Computed properties of LiYTe2 (I41/amd)

This crystal was built from LiYS2 (I41/amd) by replacing S by Te.

How was it computed?
r2SCAN: meta-GGA DFT (VASP), gave the structure
HSE06: hybrid DFT (VASP), at the r2SCAN geometry

Computing times, on virtual CPUs of a shared Intel Xeon server
Method | k-points | One run
r2SCAN (VASP) | 7×7×7 | not given
LAK (VASP) | 7×7×7 | not given
TASK (GPAW) | 7×7×7 | 7.1 min on 2 CPUs
HSE06 (VASP) | 4×4×4 | not given
r2SCANh (VASP) | 4×4×4 | not given
One run is the wall time to compute the 8-atom cell from scratch, at fixed geometry with those k-points, plus any analysis of its bands, orbitals and charges, which differs between methods.

Spin-orbit coupling is left out of the gap, though the crystal holds Te. A mobility here is the drift mobility that phonons alone allow, with no impurities, defects or alloy disorder; a Hall mobility can be 0.6 to 2 times that. It is from the Boltzmann equation at the r2SCAN geometry, with bands fitted to a separate HSE06 run and spin–orbit coupling added. The phonons and couplings are PBEsol's, as the program for them takes no meta-GGA. The phonons are adjusted to match the speeds of sound and zone-centre vibrations of r2SCAN (VASP), and PBEsol's permittivity is lowered by a rule tuned to measured ones. In tests with r2SCAN the mobility was 0.7 to 1.2 times the highest measured one for the purest crystals (Si, Ge, GaAs and InP). Across 33 crystals this ratio was typically 1.3, as it was with PBEsol, and between 0.8 and 5 in four cases out of five. A change of under about 10% can be numerical. For electrons, two kinds of valley lie so close in energy that HSE06's usual error could change the mobility greatly.

Where are the atoms?
The crystal is tetragonal (I41/amd). Its primitive cell in JSON:
{"lattice_angstrom": [[-3.0598, 3.0598, 6.1982], [3.0598, -3.0598, 6.1982], [3.0598, 3.0598, -6.1982]], "species": ["Li", "Li", "Te", "Te", "Te", "Te", "Y", "Y"], "fractional": [[0.25, 0.75, 0.5], [0.5, 0.5, 0.0], [0.7526, 0.7526, 0.0], [0.9974, 0.4974, 0.5], [0.5026, 0.0026, 0.5], [0.2474, 0.2474, 0.0], [0.0, 0.0, 0.0], [0.75, 0.25, 0.5]]}

What does the calculation predict?
Band gap (eV): r2SCAN gives 1.30, HSE06 gives 1.59
Formation energy (eV/atom): r2SCAN gives −1.529
Volume per atom (Å³): r2SCAN gives 29.01
Electron mobility at 300 K (mean over directions), in cm²/(V s): r2SCAN gives 78.7

In r2SCAN the gap is direct; the valence edge is mainly Te p; the conduction edge is mainly Y d. PBEsol in the program Quantum ESPRESSO disagrees on the band gap, giving 0.70 eV. Local-orbital AM05 in the program SIESTA disagrees on the band gap, giving 0.78 eV.

What is known of its stability?
At 0 K, r2SCAN finds no imaginary vibration at the zone centre.